Relaxed structures: Ni2Pd2GeSi

In Ni2Pd2GeSi, every Pd atom was replaced by Co or Ir. Each began in the structure of Ni2Pd2GeSi, and the atoms and the lattice relaxed within its symmetry.

Ni2Pd2GeSi (P4/mmm), relaxed in PBEsol (VASP):
{"group": "P4/mmm", "cell": {"a": 3.96, "c": 10.789}, "sites": [["Ge", "2g", 0, 0, 0.2753], ["Ni", "4i", 0, 0.5, 0.3869], ["Pd", "4i", 0, 0.5, 0.1303], ["Si", "1c", 0.5, 0.5, 0], ["Si", "1d", 0.5, 0.5, 0.5]]}

Co2Ni2GeSi (P4/mmm), held on the lattice of Ni2Pd2GeSi, spin-polarized, relaxed in PBEsol (VASP):
{"group": "P4/mmm", "cell": {"a": 3.96, "c": 10.789}, "sites": [["Co", "4i", 0, 0.5, 0.1185], ["Ge", "2g", 0, 0, 0.2418], ["Ni", "4i", 0, 0.5, 0.3783], ["Si", "1c", 0.5, 0.5, 0], ["Si", "1d", 0.5, 0.5, 0.5]]}
